Relaxed structures: Bi2OSe2

In Bi2OSe2, a fraction x of the Bi atoms was replaced by Sb. Every composition used one cell of 10 atoms with 4 of these sites, and the atoms and the lattice relaxed.

Bi2OSe2 (Cmc21), relaxed in vdW-DF2 (VASP):
{"group": "Cmc2_1", "cell": {"a": 4.157, "b": 16.187, "c": 8.305}, "sites": [["Bi", "4a", 0, 0.0507, 0.4875], ["Bi", "4a", 0, 0.327, 0.6604], ["O", "4a", 0, 0.1002, 0.2381], ["Se", "4a", 0, 0.2912, 0.0166], ["Se", "4a", 0, 0.4419, 0.3729]]}

Bi2OSe2 (Cmc21), relaxed in LDA (CP2K):
{"group": "Cmc2_1", "cell": {"a": 3.957, "b": 15.362, "c": 7.745}, "sites": [["Bi", "4a", 0, 0.0478, 0.9964], ["Bi", "4a", 0, 0.3283, 0.8412], ["O", "4a", 0, 0.095, 0.2708], ["Se", "4a", 0, 0.2978, 0.478], ["Se", "4a", 0, 0.4418, 0.1382]]}

BiSbOSe2 (Cmc21), unstable to distortion according to a learned potential, relaxed in vdW-DF2 (VASP) (doubtful: it relaxed to a cell whose proportions differ from the given one's by over 8%):
{"group": "Cmc2_1", "cell": {"a": 4.068, "b": 16.075, "c": 8.201}, "sites": [["Bi", "4a", 0, 0.0549, 0.4947], ["O", "4a", 0, 0.1036, 0.2354], ["Sb", "4a", 0, 0.3305, 0.6625], ["Se", "4a", 0, 0.2899, 0.0097], ["Se", "4a", 0, 0.4429, 0.3732]]}

BiSbOSe2 (Cmc21), unstable to distortion according to a learned potential, relaxed in LDA (CP2K) (doubtful: it relaxed to a cell whose proportions differ from the given one's by over 8%):
{"group": "Cmc2_1", "cell": {"a": 3.873, "b": 15.229, "c": 7.679}, "sites": [["Bi", "4a", 0, 0.0536, 0.5116], ["O", "4a", 0, 0.099, 0.2272], ["Sb", "4a", 0, 0.3326, 0.6596], ["Se", "4a", 0, 0.2951, 0.0136], ["Se", "4a", 0, 0.443, 0.3635]]}

BiSb3O2Se4 (Cm), unstable to distortion according to a learned potential, relaxed in PBEsol (our DFT code):
{"group": "Cm", "cell": {"a": 15.668, "b": 3.889, "c": 7.522, "beta": 90.1}, "sites": [["Bi", "2a", 0.0577, 0, 0.0229], ["O", "2a", 0.1087, 0, 0.7374], ["O", "2a", 0.4001, 0.5, 0.2256], ["Sb", "2a", 0.1622, 0.5, 0.6633], ["Sb", "2a", 0.3349, 0, 0.1455], ["Sb", "2a", 0.4325, 0.5, 0.4958], ["Se", "2a", 0.0451, 0.5, 0.3728], ["Se", "2a", 0.2063, 0.5, 0.0226], ["Se", "2a", 0.2975, 0, 0.5048], ["Se", "2a", 0.4549, 0, 0.8602]]}

Sb2OSe2 (Cmc21), unstable to distortion according to a learned potential, relaxed in PBEsol (our DFT code):
{"group": "Cmc2_1", "cell": {"a": 3.894, "b": 15.494, "c": 7.547}, "sites": [["O", "4a", 0, 0.1052, 0.2366], ["Sb", "4a", 0, 0.0633, 0.4994], ["Sb", "4a", 0, 0.3349, 0.6555], ["Se", "4a", 0, 0.2947, 0.0151], ["Se", "4a", 0, 0.4559, 0.369]]}

Sb2OSe2 (Cmc21), unstable to distortion according to a learned potential, relaxed in vdW-DF2 (VASP):
{"group": "Cmc2_1", "cell": {"a": 4.061, "b": 15.984, "c": 8.386}, "sites": [["O", "4a", 0, 0.0974, 0.75], ["Sb", "4a", 0, 0.0472, 0.5292], ["Sb", "4a", 0, 0.3246, 0.3416], ["Se", "4a", 0, 0.279, 0.9827], ["Se", "4a", 0, 0.4368, 0.621]]}

Sb2OSe2 (Cmc21), unstable to distortion according to a learned potential, relaxed in LDA (CP2K):
{"group": "Cmc2_1", "cell": {"a": 3.872, "b": 15.071, "c": 7.677}, "sites": [["O", "4a", 0, 0.1005, 0.2627], ["Sb", "4a", 0, 0.0553, 0.0057], ["Sb", "4a", 0, 0.33, 0.8413], ["Se", "4a", 0, 0.2939, 0.4825], ["Se", "4a", 0, 0.4459, 0.1323]]}
